Relaxed structures from a DFT study of interstitial C in Ga2O3 (R-3c)

They can include metastable forms and reference structures, such as a clean host or a free molecule. Learned potentials proposed many of the starting structures, and made any amorphous part.

A periodic cell (CGa32O48, charge +2), relaxed in r2SCAN:
81
Lattice="-4.9855 -8.6352 0 -9.971 0 0 -4.9855 -2.8784 -8.9624" pbc="T T T"
Ga -7.478 -4.318 -8.765
Ga -9.951 -8.652 -8.636
Ga -14.978 -8.646 -8.635
Ga -12.463 -4.296 -8.635
O -13.975 -10.065 -7.855
O -9.225 -7.072 -7.854
O -14.192 -4.455 -7.854
O -8.985 -10.079 -7.835
O -16.697 -8.771 -7.835
O -11.712 -8.755 -7.841
O -14.19 -7.066 -7.839
O -11.489 -5.77 -7.841
O -6.531 -5.726 -7.807
O -9.167 -4.436 -7.805
O -6.736 -2.792 -7.806
O -11.709 -2.744 -7.835
Ga -12.465 -7.2 -6.958
Ga -7.498 -7.233 -7.043
Ga -4.948 -2.882 -7.041
Ga -9.99 -2.845 -7.041
Ga -17.452 -10.078 -6.405
Ga -12.468 -9.995 -6.438
Ga -14.882 -5.792 -6.436
Ga -10.038 -5.806 -6.436
O -8.292 -5.988 -5.689
Ga -7.481 -4.322 -5.678
O -5.633 -4.192 -5.69
O -8.515 -2.783 -5.688
O -15.725 -10.186 -5.594
O -10.761 -10.247 -5.574
O -13.247 -8.481 -5.582
O -8.249 -8.531 -5.593
O -10.964 -7.236 -5.581
O -15.953 -7.148 -5.575
O -13.18 -5.883 -5.581
O -10.679 -4.203 -5.576
O -13.421 -2.883 -5.592
Ga -9.976 -8.669 -4.768
Ga -14.982 -8.617 -4.771
Ga -12.433 -4.308 -4.768
Ga -7.511 -7.184 -4.219
Ga -9.943 -2.858 -4.219
Ga -4.982 -2.916 -4.218
Ga -12.465 -7.198 -4.149
C -7.482 -4.321 -3.774
O -6.51 -8.596 -3.364
O -9.213 -7.313 -3.358
O -4.019 -4.327 -3.359
O -11.665 -3.02 -3.361
O -9.204 -1.317 -3.358
O -4.26 -1.342 -3.36
O -11.499 -8.677 -3.349
O -14.227 -7.293 -3.348
O -11.666 -5.622 -3.347
O -6.876 -5.513 -3.214
O -8.814 -4.246 -3.216
O -6.748 -3.199 -3.213
Ga -2.492 -1.441 -2.589
Ga -9.955 -5.789 -2.484
Ga -4.97 -5.732 -2.486
Ga -7.512 -1.44 -2.486
Ga -9.989 -8.654 -1.946
Ga -14.964 -8.614 -1.947
Ga -12.442 -4.33 -1.946
Ga -7.475 -4.317 -1.377
O -13.232 -8.759 -1.114
O -8.245 -8.779 -1.141
O -10.731 -7.085 -1.112
O -5.767 -7.05 -1.117
O -13.431 -5.757 -1.113
O -5.686 -4.454 -1.05
O -10.698 -4.441 -1.117
O -3.235 -2.757 -1.14
O -5.972 -1.473 -1.115
O -10.957 -1.428 -1.141
O -8.487 -5.801 -1.049
O -8.261 -2.705 -1.049
Ga -7.487 -7.253 -0.267
Ga -12.464 -7.201 -0.301
Ga -4.933 -2.861 -0.265
Ga -10.016 -2.846 -0.266

A periodic cell (CGa32O48, charge +4), relaxed in r2SCAN:
81
Lattice="-4.9855 -8.6352 0 -9.971 0 0 -4.9855 -2.8784 -8.9624" pbc="T T T"
Ga -7.48 -4.321 -8.934
Ga -14.988 -8.666 -8.637
Ga -9.931 -8.648 -8.637
Ga -12.473 -4.28 -8.635
O -11.747 -8.649 -7.905
O -14.084 -7.09 -7.905
O -11.558 -5.846 -7.899
O -13.949 -10.076 -7.842
O -8.983 -10.076 -7.843
O -16.697 -8.771 -7.843
O -9.23 -7.044 -7.841
O -6.576 -5.668 -7.781
O -14.213 -4.473 -7.841
O -9.092 -4.423 -7.775
O -6.761 -2.857 -7.784
O -11.712 -2.743 -7.842
Ga -7.489 -7.239 -7.048
Ga -4.947 -2.869 -7.048
Ga -10.002 -2.85 -7.045
Ga -12.467 -7.199 -6.749
Ga -17.45 -10.078 -6.416
Ga -12.503 -10.013 -6.411
Ga -14.882 -5.756 -6.41
Ga -10.011 -5.826 -6.41
Ga -7.482 -4.321 -6.287
O -15.701 -10.191 -5.618
O -10.767 -10.228 -5.623
O -8.256 -8.509 -5.619
O -15.935 -7.153 -5.623
O -8.252 -5.899 -5.644
O -10.691 -4.216 -5.622
O -5.729 -4.2 -5.647
O -13.437 -2.899 -5.618
O -8.458 -2.862 -5.642
O -13.235 -8.5 -5.531
O -10.956 -7.218 -5.529
O -13.203 -5.882 -5.531
Ga -9.981 -8.685 -4.764
Ga -14.992 -8.605 -4.765
Ga -12.418 -4.304 -4.764
Ga -7.538 -7.18 -4.272
Ga -4.973 -2.94 -4.272
Ga -9.927 -2.839 -4.27
Ga -12.462 -7.198 -4.02
O -6.516 -8.574 -3.403
O -9.207 -7.314 -3.36
O -6.829 -5.446 -3.362
O -8.778 -4.319 -3.361
C -7.478 -4.319 -3.361
O -4.021 -4.319 -3.361
O -6.828 -3.195 -3.361
O -11.643 -3.025 -3.399
O -4.277 -1.358 -3.4
O -9.21 -1.324 -3.358
O -11.502 -8.703 -3.319
O -14.244 -7.281 -3.319
O -11.645 -5.611 -3.318
Ga -2.494 -1.44 -2.702
Ga -9.924 -5.797 -2.453
Ga -4.973 -5.701 -2.454
Ga -7.538 -1.462 -2.452
Ga -10.01 -8.669 -1.953
Ga -14.967 -8.592 -1.954
Ga -12.418 -4.334 -1.953
O -8.249 -8.78 -1.192
O -3.235 -2.761 -1.189
O -10.955 -1.425 -1.189
O -13.239 -8.772 -1.103
O -10.718 -7.085 -1.104
O -5.783 -7.05 -1.101
O -8.458 -5.779 -1.077
O -13.437 -5.742 -1.103
O -10.687 -4.425 -1.1
O -5.727 -4.442 -1.078
O -8.248 -2.745 -1.075
O -5.964 -1.488 -1.098
Ga -7.479 -4.323 -0.432
Ga -7.517 -7.265 -0.311
Ga -12.464 -7.199 -0.308
Ga -4.912 -2.885 -0.312
Ga -10.006 -2.814 -0.31

A periodic cell (CGa32O48), relaxed in r2SCAN:
81
Lattice="-4.9855 -8.6352 0 -9.971 0 0 -4.9855 -2.8784 -8.9624" pbc="T T T"
Ga -9.95 -8.595 -8.685
Ga -14.934 -8.638 -8.638
Ga -12.45 -4.316 -8.636
Ga -7.432 -4.329 -8.599
O -8.94 -10.006 -7.862
O -6.461 -5.828 -7.87
O -6.676 -2.683 -7.916
O -13.962 -10.079 -7.822
O -16.662 -8.77 -7.826
O -11.671 -8.763 -7.85
O -14.126 -7.086 -7.822
O -9.194 -7.052 -7.818
O -11.448 -5.753 -7.823
O -14.196 -4.408 -7.847
O -9.175 -4.434 -7.782
O -11.69 -2.745 -7.831
Ga -4.909 -2.771 -7.123
Ga -12.376 -7.231 -6.993
Ga -7.462 -7.205 -6.998
Ga -9.975 -2.874 -6.978
Ga -17.431 -10.063 -6.411
Ga -12.462 -10.105 -6.414
Ga -14.814 -5.932 -6.405
Ga -9.979 -5.767 -6.39
O -6.534 -4.084 -6.046
O -15.747 -10.192 -5.564
O -10.715 -10.247 -5.632
O -13.201 -8.533 -5.584
O -8.239 -8.525 -5.587
O -15.946 -7.282 -5.595
O -10.902 -7.251 -5.584
O -13.067 -5.955 -5.584
O -10.737 -4.196 -5.564
O -13.43 -2.903 -5.649
O -8.287 -5.912 -5.519
O -8.584 -2.794 -5.521
C -5.485 -4.417 -5.38
Ga -9.956 -8.69 -4.763
Ga -14.932 -8.654 -4.743
Ga -12.473 -4.332 -4.746
Ga -7.775 -4.283 -4.618
Ga -12.425 -7.209 -4.166
Ga -7.471 -7.212 -4.174
Ga -5.008 -2.936 -4.093
Ga -10.059 -2.818 -4.141
O -14.188 -7.315 -3.366
O -6.723 -5.591 -3.381
O -11.472 -8.657 -3.343
O -6.507 -8.633 -3.32
O -9.198 -7.345 -3.323
O -11.679 -5.648 -3.324
O -9.085 -4.271 -3.259
O -3.918 -4.331 -3.258
O -11.738 -2.991 -3.325
O -6.803 -3 -3.311
O -9.237 -1.288 -3.31
O -4.243 -1.347 -3.343
Ga -9.974 -5.789 -2.491
Ga -4.965 -5.754 -2.532
Ga -7.497 -1.421 -2.493
Ga -2.506 -1.431 -2.481
Ga -14.959 -8.622 -1.927
Ga -9.964 -8.649 -1.929
Ga -12.439 -4.318 -1.895
Ga -7.465 -4.289 -1.869
O -8.238 -8.773 -1.099
O -13.212 -8.746 -1.107
O -10.7 -7.08 -1.094
O -5.732 -7.036 -1.141
O -13.423 -5.76 -1.092
O -8.432 -5.756 -1.11
O -10.708 -4.464 -1.08
O -5.715 -4.42 -1.112
O -8.235 -2.734 -1.063
O -3.228 -2.74 -1.069
O -10.942 -1.433 -1.099
O -5.957 -1.439 -1.092
Ga -12.431 -7.185 -0.286
Ga -7.465 -7.199 -0.303
Ga -9.975 -2.874 -0.273
Ga -4.955 -2.852 -0.255

A periodic cell (CGa32O48, charge -2), relaxed in r2SCAN:
81
Lattice="-4.9855 -8.6352 0 -9.971 0 0 -4.9855 -2.8784 -8.9624" pbc="T T T"
Ga -10.017 -8.542 -8.709
Ga -7.488 -4.307 -8.684
Ga -14.969 -8.617 -8.639
Ga -12.534 -4.239 -8.382
O -9.042 -9.944 -8.05
O -14.393 -4.455 -8.005
O -11.601 -2.641 -7.956
O -11.734 -8.716 -7.859
O -6.552 -5.763 -7.879
O -6.748 -2.712 -7.868
O -13.975 -10.052 -7.835
O -16.697 -8.717 -7.805
O -14.209 -7.053 -7.822
O -9.232 -7.007 -7.842
O -11.5 -5.743 -7.789
O -9.216 -4.415 -7.836
Ga -5.008 -2.721 -7.121
Ga -12.485 -7.205 -6.951
Ga -7.488 -7.148 -7.001
Ga -9.972 -2.864 -6.981
Ga -12.488 -10.066 -6.421
Ga -17.431 -9.967 -6.367
Ga -9.946 -5.762 -6.402
Ga -14.943 -5.714 -6.427
O -12.881 -3.943 -6.267
C -13.572 -2.754 -5.817
O -15.649 -10.193 -5.588
O -10.834 -10.078 -5.573
O -13.24 -8.569 -5.568
O -8.266 -8.386 -5.594
O -15.941 -7.189 -5.592
O -10.947 -7.188 -5.576
O -8.223 -5.86 -5.58
O -5.818 -4.27 -5.595
O -8.43 -2.867 -5.592
O -13.283 -6.126 -5.481
O -10.543 -4.221 -5.492
Ga -14.965 -8.616 -4.759
Ga -9.98 -8.625 -4.743
Ga -12.338 -4.508 -4.663
Ga -7.468 -4.296 -4.747
Ga -4.898 -2.899 -4.32
Ga -7.483 -7.17 -4.188
Ga -9.936 -2.866 -4.171
Ga -12.485 -7.281 -4.143
O -6.516 -8.641 -3.39
O -3.965 -4.372 -3.358
O -11.7 -3.03 -3.364
O -6.664 -3.003 -3.355
O -11.496 -8.634 -3.287
O -14.217 -7.375 -3.307
O -9.208 -7.299 -3.337
O -11.677 -5.697 -3.324
O -6.721 -5.633 -3.325
O -8.962 -4.308 -3.318
O -9.201 -1.327 -3.312
O -4.249 -1.26 -3.338
Ga -2.518 -1.434 -2.572
Ga -9.946 -5.752 -2.502
Ga -4.974 -5.767 -2.545
Ga -7.459 -1.474 -2.442
Ga -14.958 -8.642 -1.922
Ga -9.987 -8.627 -1.912
Ga -12.482 -4.283 -1.93
Ga -7.462 -4.303 -1.947
O -5.79 -7.056 -1.166
O -13.431 -5.719 -1.163
O -11.008 -1.442 -1.177
O -13.234 -8.772 -1.085
O -8.248 -8.74 -1.106
O -10.727 -7.022 -1.116
O -8.464 -5.731 -1.101
O -10.739 -4.431 -1.12
O -5.733 -4.418 -1.111
O -8.221 -2.775 -1.107
O -3.287 -2.726 -1.134
O -5.969 -1.419 -1.093
Ga -12.491 -7.172 -0.299
Ga -7.494 -7.171 -0.294
Ga -9.976 -2.867 -0.332
Ga -5.02 -2.821 -0.271

A periodic cell (CGa32O48, charge -1, atomic moments summing to 0.8 μB), relaxed in r2SCAN:
81
Lattice="-4.9855 -8.6352 0 -9.971 0 0 -4.9855 -2.8784 -8.9624" pbc="T T T"
Ga -10.003 -8.586 -8.693
Ga -7.498 -4.299 -8.686
Ga -14.969 -8.615 -8.646
Ga -12.498 -4.259 -8.567
O -9.045 -10.022 -7.978
O -11.733 -8.726 -7.865
O -6.526 -5.737 -7.873
O -14.311 -4.422 -7.945
O -11.647 -2.665 -7.933
O -6.761 -2.717 -7.87
O -13.992 -10.057 -7.841
O -16.712 -8.7 -7.831
O -14.208 -7.047 -7.835
O -9.232 -7.026 -7.845
O -11.51 -5.728 -7.798
O -9.224 -4.424 -7.839
Ga -5.05 -2.779 -7.061
Ga -12.477 -7.196 -6.978
Ga -7.485 -7.122 -7.007
Ga -9.995 -2.873 -6.994
Ga -12.509 -10.065 -6.436
Ga -17.436 -9.92 -6.437
Ga -9.95 -5.767 -6.413
Ga -14.928 -5.725 -6.427
O -12.94 -3.781 -6.116
O -15.673 -10.195 -5.607
O -10.817 -10.115 -5.625
O -13.243 -8.556 -5.581
O -8.264 -8.367 -5.602
O -15.933 -7.176 -5.601
O -10.949 -7.197 -5.584
O -8.214 -5.841 -5.598
O -5.772 -4.202 -5.646
O -8.45 -2.873 -5.597
C -13.501 -2.654 -5.629
O -13.255 -6.088 -5.509
O -10.594 -4.25 -5.496
Ga -14.974 -8.625 -4.774
Ga -9.972 -8.637 -4.765
Ga -7.454 -4.287 -4.773
Ga -12.327 -4.574 -4.624
Ga -12.487 -7.308 -4.158
Ga -7.485 -7.166 -4.188
Ga -9.955 -2.875 -4.18
Ga -4.906 -2.883 -4.211
O -6.515 -8.641 -3.39
O -6.711 -5.616 -3.355
O -6.666 -3.003 -3.364
O -11.484 -8.658 -3.325
O -14.218 -7.366 -3.325
O -9.208 -7.298 -3.343
O -11.692 -5.739 -3.28
O -3.963 -4.379 -3.338
O -8.965 -4.301 -3.322
O -11.701 -3.049 -3.348
O -9.209 -1.325 -3.338
O -4.25 -1.251 -3.31
Ga -2.505 -1.444 -2.564
Ga -9.939 -5.752 -2.505
Ga -4.98 -5.774 -2.536
Ga -7.469 -1.465 -2.494
Ga -14.969 -8.64 -1.942
Ga -9.981 -8.626 -1.917
Ga -12.48 -4.302 -1.892
Ga -7.466 -4.303 -1.945
O -5.783 -7.058 -1.157
O -10.986 -1.441 -1.163
O -13.23 -8.767 -1.126
O -8.242 -8.747 -1.113
O -10.721 -7.041 -1.107
O -13.448 -5.741 -1.123
O -8.461 -5.731 -1.107
O -10.732 -4.433 -1.113
O -5.74 -4.425 -1.117
O -8.226 -2.753 -1.109
O -3.281 -2.73 -1.123
O -5.982 -1.427 -1.091
Ga -12.481 -7.187 -0.313
Ga -7.499 -7.177 -0.301
Ga -9.979 -2.857 -0.31
Ga -5.017 -2.845 -0.272

A periodic cell (CGa32O48, charge +1, atomic moments summing to 0.7 μB), relaxed in r2SCAN:
81
Lattice="-4.9855 -8.6352 0 -9.971 0 0 -4.9855 -2.8784 -8.9624" pbc="T T T"
Ga -14.951 -8.609 -8.667
Ga -9.981 -8.627 -8.651
Ga -7.507 -4.32 -8.686
Ga -12.477 -4.292 -8.634
O -13.968 -10.073 -7.899
O -16.7 -8.673 -7.863
O -9.245 -7.019 -7.886
O -6.505 -5.731 -7.875
O -9.237 -4.42 -7.873
O -6.758 -2.748 -7.887
O -8.997 -10.064 -7.821
O -11.712 -8.761 -7.843
O -14.2 -7.055 -7.838
O -11.501 -5.732 -7.846
O -14.215 -4.433 -7.827
O -11.715 -2.71 -7.822
Ga -5.038 -2.863 -7.078
Ga -12.468 -7.193 -7.017
Ga -7.518 -7.084 -7.038
Ga -9.962 -2.858 -7.031
Ga -17.284 -9.815 -6.454
Ga -10.001 -5.728 -6.452
Ga -12.479 -10.083 -6.444
Ga -14.957 -5.764 -6.425
O -15.53 -10.135 -5.673
O -8.289 -8.268 -5.67
O -10.732 -10.254 -5.627
O -13.177 -8.518 -5.587
O -15.935 -7.183 -5.599
O -10.968 -7.174 -5.611
O -13.234 -5.943 -5.585
O -8.289 -5.835 -5.624
O -10.756 -4.174 -5.597
O -5.861 -4.248 -5.63
O -8.458 -2.885 -5.618
O -13.616 -3.224 -5.497
C -3.139 -2.048 -5.012
Ga -9.985 -8.627 -4.881
Ga -14.917 -8.598 -4.77
Ga -7.574 -4.343 -4.784
Ga -12.398 -4.492 -4.677
Ga -12.441 -7.276 -4.177
Ga -7.49 -7.2 -4.201
Ga -5.159 -3.15 -4.184
Ga -9.967 -2.852 -4.215
O -3.886 -1.602 -3.896
O -11.388 -8.721 -3.371
O -6.493 -8.659 -3.391
O -6.741 -5.644 -3.356
O -9.011 -4.325 -3.364
O -14.173 -7.358 -3.339
O -9.229 -7.399 -3.344
O -11.708 -5.717 -3.319
O -4.023 -4.398 -3.295
O -11.648 -3.101 -3.302
O -6.78 -3.034 -3.335
O -9.198 -1.316 -3.342
Ga -9.962 -5.759 -2.537
Ga -5.01 -5.814 -2.499
Ga -7.479 -1.453 -2.507
Ga -2.4 -1.483 -2.517
Ga -14.939 -8.653 -1.951
Ga -10.022 -8.533 -1.864
Ga -12.472 -4.35 -1.885
Ga -7.5 -4.331 -1.93
O -8.256 -8.798 -1.21
O -3.268 -2.74 -1.16
O -5.921 -1.435 -1.176
O -13.199 -8.775 -1.113
O -5.748 -7.098 -1.122
O -10.77 -7.029 -1.089
O -13.464 -5.773 -1.085
O -8.473 -5.777 -1.137
O -10.719 -4.451 -1.109
O -5.767 -4.459 -1.119
O -8.227 -2.746 -1.096
O -10.944 -1.435 -1.118
Ga -12.498 -7.198 -0.262
Ga -7.486 -7.21 -0.319
Ga -9.97 -2.878 -0.296
Ga -5.006 -2.884 -0.312

A periodic cell (CGa32O48, charge +3, atomic moments summing to 0.7 μB), relaxed in r2SCAN:
81
Lattice="-4.9855 -8.6352 0 -9.971 0 0 -4.9855 -2.8784 -8.9624" pbc="T T T"
Ga -7.479 -4.321 -8.835
Ga -14.991 -8.656 -8.633
Ga -9.939 -8.656 -8.633
Ga -12.464 -4.282 -8.633
O -11.72 -8.744 -7.864
O -14.179 -7.067 -7.863
O -11.493 -5.778 -7.861
O -13.962 -10.067 -7.841
O -8.984 -10.085 -7.838
O -16.704 -8.766 -7.836
O -9.231 -7.06 -7.84
O -6.569 -5.687 -7.753
O -14.199 -4.465 -7.842
O -6.75 -2.844 -7.755
O -11.703 -2.741 -7.836
O -9.11 -4.422 -7.746
Ga -7.505 -7.242 -7.023
Ga -4.935 -2.881 -7.026
Ga -9.996 -2.835 -7.02
Ga -12.466 -7.199 -6.93
Ga -17.45 -10.079 -6.41
Ga -12.47 -9.989 -6.412
Ga -14.878 -5.793 -6.411
Ga -10.042 -5.81 -6.408
Ga -7.483 -4.321 -6.026
O -15.717 -10.189 -5.598
O -10.751 -10.238 -5.591
O -13.248 -8.477 -5.575
O -8.249 -8.523 -5.599
O -15.95 -7.16 -5.589
O -10.968 -7.238 -5.573
O -13.179 -5.885 -5.575
O -8.287 -5.939 -5.636
O -10.689 -4.198 -5.589
O -5.677 -4.211 -5.643
O -13.426 -2.889 -5.598
O -8.474 -2.809 -5.637
Ga -9.974 -8.671 -4.765
Ga -14.984 -8.618 -4.765
Ga -12.432 -4.307 -4.764
Ga -7.515 -7.18 -4.229
Ga -9.939 -2.857 -4.226
Ga -4.98 -2.921 -4.231
Ga -12.465 -7.199 -4.129
C -7.477 -4.317 -3.675
O -6.514 -8.589 -3.367
O -9.211 -7.319 -3.358
O -4.014 -4.322 -3.36
O -11.658 -3.022 -3.364
O -9.211 -1.316 -3.357
O -4.266 -1.347 -3.366
O -11.499 -8.683 -3.343
O -14.23 -7.291 -3.342
O -11.663 -5.62 -3.341
O -6.843 -5.495 -3.303
O -8.814 -4.279 -3.302
O -6.776 -3.18 -3.307
Ga -2.494 -1.442 -2.626
Ga -9.955 -5.797 -2.49
Ga -4.961 -5.726 -2.489
Ga -7.521 -1.437 -2.489
Ga -9.993 -8.657 -1.947
Ga -14.964 -8.61 -1.948
Ga -12.437 -4.329 -1.947
O -13.232 -8.765 -1.109
O -8.244 -8.778 -1.144
O -10.726 -7.082 -1.11
O -5.774 -7.051 -1.108
O -13.436 -5.751 -1.108
O -8.482 -5.816 -1.077
O -10.693 -4.432 -1.109
O -5.687 -4.444 -1.078
Ga -7.482 -4.323 -1.128
O -3.24 -2.758 -1.141
O -8.27 -2.708 -1.078
O -5.967 -1.479 -1.106
O -10.955 -1.43 -1.144
Ga -7.491 -7.262 -0.259
Ga -12.464 -7.199 -0.305
Ga -4.928 -2.864 -0.26
Ga -10.018 -2.837 -0.259

A periodic cell (CGa32O48, charge -2), relaxed in r2SCAN:
81
Lattice="-4.9855 -8.6352 0 -9.971 0 0 -4.9855 -2.8784 -8.9624" pbc="T T T"
Ga -14.973 -8.642 -8.672
Ga -9.91 -8.618 -8.619
Ga -12.478 -4.327 -8.642
Ga -7.462 -4.302 -8.639
O -14.203 -7.107 -7.899
O -11.399 -5.719 -7.888
O -13.965 -10.061 -7.829
O -8.998 -10.075 -7.766
O -16.662 -8.759 -7.767
O -11.666 -8.816 -7.808
O -9.148 -7.044 -7.822
O -6.479 -5.731 -7.827
O -14.188 -4.439 -7.766
O -9.185 -4.412 -7.821
O -11.691 -2.752 -7.83
O -6.712 -2.724 -7.822
Ga -12.422 -7.231 -7.192
Ga -7.405 -7.15 -6.988
Ga -9.945 -2.861 -7.01
Ga -4.984 -2.872 -6.936
Ga -12.443 -10.074 -6.374
Ga -17.437 -10.038 -6.385
Ga -9.938 -5.785 -6.444
Ga -14.81 -5.658 -6.178
O -12.943 -6.029 -5.929
O -15.688 -10.18 -5.596
O -13.222 -8.538 -5.574
O -8.194 -8.469 -5.561
O -10.857 -7.245 -5.644
O -15.878 -7.141 -5.559
O -8.217 -5.873 -5.588
O -10.647 -4.18 -5.637
O -5.852 -4.118 -5.648
O -8.464 -2.856 -5.576
O -13.406 -2.832 -5.608
O -10.719 -10.198 -5.519
Ga -12.347 -4.283 -4.896
Ga -14.94 -8.62 -4.738
Ga -9.956 -8.605 -4.741
Ga -7.501 -4.307 -4.738
Ga -12.483 -7.137 -4.265
O -13.898 -5.059 -4.324
Ga -7.498 -7.193 -4.156
Ga -9.955 -2.844 -4.164
Ga -5.039 -2.817 -4.027
O -11.647 -5.646 -3.419
O -11.689 -2.966 -3.424
O -11.503 -8.585 -3.347
O -6.511 -8.631 -3.341
O -14.202 -7.383 -3.306
O -9.224 -7.281 -3.328
O -6.828 -5.63 -3.322
O -9.022 -4.292 -3.339
O -6.855 -2.954 -3.319
O -9.23 -1.301 -3.32
O -4.22 -1.194 -3.331
C -4.217 -4.292 -3.125
Ga -9.998 -5.72 -2.52
Ga -2.489 -1.462 -2.518
Ga -7.495 -1.369 -2.507
Ga -5.1 -5.816 -2.438
Ga -12.582 -4.354 -1.971
Ga -14.96 -8.648 -1.924
Ga -9.958 -8.596 -1.937
Ga -7.502 -4.275 -1.91
O -13.23 -8.776 -1.067
O -8.226 -8.73 -1.102
O -10.731 -7.068 -1.082
O -5.757 -7.084 -1.095
O -8.474 -5.749 -1.103
O -10.798 -4.446 -1.131
O -8.276 -2.729 -1.063
O -3.237 -2.677 -1.062
O -10.941 -1.438 -1.093
O -5.963 -1.412 -1.136
O -13.417 -5.824 -0.955
O -5.868 -4.437 -0.913
Ga -7.489 -7.188 -0.265
Ga -4.979 -2.853 -0.303
Ga -12.446 -7.227 -0.231
Ga -10.007 -2.908 -0.214

A periodic cell (CGa76O114, charge +2), relaxed in r2SCAN:
191
Lattice="7.4783 10.0743 4.4812 12.4638 -1.4392 -4.4812 -4.9855 11.5135 -4.4812" pbc="T T T"
O 8.236 8.524 -7.843
O 5.748 10.222 -7.844
O 8.444 11.563 -7.84
Ga 7.487 10.093 -7.016
Ga 7.477 7.217 -6.425
Ga 4.988 11.503 -6.421
Ga 9.97 11.536 -6.426
O 11.435 5.857 -5.718
O 9.268 4.438 -5.576
O 6.526 5.755 -5.604
O 4.249 7.07 -5.598
O 9.212 7.083 -5.609
O 1.735 8.759 -5.593
O 6.726 8.777 -5.599
O 11.694 8.792 -5.611
O 4.005 10.07 -5.598
O 8.988 10.098 -5.6
O 1.736 11.386 -5.6
O 6.719 11.379 -5.596
O 11.705 11.399 -5.602
O 4.241 13.072 -5.583
O 9.204 13.113 -5.608
O 11.492 14.403 -5.584
O 6.479 14.341 -5.509
O 9.275 15.707 -5.51
Ga 7.511 4.318 -4.775
Ga 4.996 8.635 -4.774
Ga -0.01 8.655 -4.795
Ga 9.965 8.651 -4.783
Ga 12.474 12.95 -4.774
Ga 2.491 12.952 -4.775
Ga 7.496 12.894 -4.728
Ga 10.019 17.312 -4.729
Ga 12.439 1.447 -4.234
Ga 5.026 5.75 -4.201
Ga 9.995 5.775 -4.233
Ga -2.5 10.109 -4.199
Ga 2.499 10.083 -4.191
Ga 7.479 10.055 -4.179
Ga 12.465 10.062 -4.188
Ga 12.486 18.718 -4.183
Ga 4.973 14.368 -4.125
Ga 10.005 14.39 -4.125
C 12.466 4.317 -3.765
O 8.476 0.007 -3.356
O 10.744 1.349 -3.365
O 8.29 3.01 -3.36
O 6.008 4.314 -3.367
O 3.287 5.607 -3.41
O 8.289 5.618 -3.359
O 5.761 7.32 -3.361
O 10.758 7.294 -3.365
O 3.481 8.644 -3.364
O 8.477 8.624 -3.362
O 13.424 8.591 -3.36
O -1.508 8.673 -3.41
O 5.744 9.938 -3.355
O 10.732 9.931 -3.357
O 0.758 9.962 -3.366
O 3.244 11.645 -3.362
O 8.245 11.631 -3.351
O 13.219 11.631 -3.361
O -1.748 11.678 -3.365
O 10.961 12.941 -3.352
O 0.977 12.966 -3.363
O -1.76 14.305 -3.36
O 3.24 14.266 -3.352
O 8.241 14.269 -3.359
O 13.228 14.255 -3.36
O 5.75 15.957 -3.359
O 15.708 15.963 -3.364
O 8.455 17.269 -3.359
O 13.455 17.275 -3.356
O 10.738 18.591 -3.352
O 0.759 7.296 -3.339
O 5.972 12.934 -3.329
O 10.746 15.973 -3.329
O 13.071 3.125 -3.211
O 11.133 4.39 -3.212
O 13.198 5.438 -3.211
Ga -2.505 7.244 -2.594
Ga 2.547 7.185 -2.596
Ga 5.028 2.879 -2.538
Ga 9.986 2.851 -2.471
Ga 14.978 2.9 -2.475
Ga 7.496 7.181 -2.536
Ga 12.439 7.201 -2.472
Ga -0.013 11.548 -2.541
Ga 4.977 11.5 -2.53
Ga 9.986 11.503 -2.526
Ga 14.941 11.485 -2.536
Ga 2.483 15.829 -2.525
Ga 7.481 15.831 -2.516
Ga 12.486 15.829 -2.531
Ga 9.979 20.162 -2.526
Ga 2.566 4.267 -1.994
Ga 0.012 8.721 -1.994
Ga 17.372 12.919 -1.994
Ga 4.984 0.019 -1.939
Ga 7.506 4.311 -1.948
Ga 5.007 8.632 -1.943
Ga 9.968 8.644 -1.939
Ga 14.943 8.622 -1.946
Ga 2.484 12.94 -1.943
Ga 7.477 12.936 -1.926
Ga 12.486 12.947 -1.941
Ga 0.012 17.272 -1.94
Ga 4.979 17.283 -1.928
Ga 9.991 17.273 -1.927
Ga 12.468 4.318 -1.371
O -0.814 4.094 -1.238
Ga 0.004 5.757 -1.194
O 1.853 5.881 -1.238
O 4.224 1.591 -1.118
O 1.498 2.927 -1.095
O 6.518 2.88 -1.121
O 4.265 4.19 -1.129
O 9.252 4.186 -1.126
O 6.749 5.879 -1.121
O 16.705 5.883 -1.116
O 4.026 7.193 -1.129
O 8.993 7.206 -1.116
O 13.961 7.17 -1.125
O 1.708 8.467 -1.095
O 6.735 8.499 -1.119
O 11.699 8.505 -1.102
O 16.679 8.489 -1.121
O 4.217 10.186 -1.122
O 9.216 10.211 -1.117
O 14.196 10.191 -1.119
O 1.502 11.498 -1.12
O 6.495 11.498 -1.116
O 11.49 11.517 -1.118
O 16.458 11.485 -1.128
O 4.215 12.809 -1.129
O 9.216 12.832 -1.111
O 14.226 12.82 -1.117
O 1.743 14.518 -1.119
O 6.721 14.519 -1.124
O 11.734 14.513 -1.13
O 4.017 15.831 -1.111
O 8.998 15.828 -1.125
O 1.747 17.142 -1.117
O 6.727 17.147 -1.124
O 4.222 18.852 -1.117
O 6.497 20.172 -1.128
O 11.678 5.932 -1.028
Ga 2.48 1.464 -0.292
Ga 5.009 5.758 -0.302
Ga 2.481 10.051 -0.293
Ga 7.477 10.069 -0.294
Ga 12.469 10.081 -0.291
Ga 17.444 10.056 -0.302
Ga 4.978 14.37 -0.314
Ga 10 14.395 -0.314
Ga 2.494 18.72 -0.293
Ga 9.916 5.776 -0.248
Ga 2.502 7.171 0.247
Ga 7.481 15.833 0.224
Ga 4.978 2.89 0.295
Ga 7.467 7.208 0.301
Ga 4.962 11.488 0.282
Ga 9.98 11.509 0.29
Ga 14.975 11.517 0.297
Ga 2.49 15.834 0.29
Ga 12.454 7.225 0.357
O 5.733 4.455 1.125
O 3.436 5.749 1.115
O 8.45 5.758 1.13
O 5.728 7.059 1.119
O 3.219 8.728 1.122
O 8.231 8.77 1.124
O 13.232 8.777 1.131
O 5.955 10.065 1.119
O 10.96 10.082 1.121
O 3.228 11.356 1.116
O 8.242 11.379 1.116
O 13.238 11.386 1.121
O 5.711 13.065 1.071
O 10.746 13.077 1.116
O 3.464 14.385 1.116
O 8.437 14.41 1.142
O 5.772 15.717 1.143
O 10.713 7.075 1.152
Ga 4.97 8.631 1.944
Ga 7.449 12.918 1.884
Ga 9.965 8.653 1.951
Ga 7.469 10.063 2.534
O 6.492 8.632 3.361
O 9.209 9.967 3.359
O 6.714 11.631 3.351
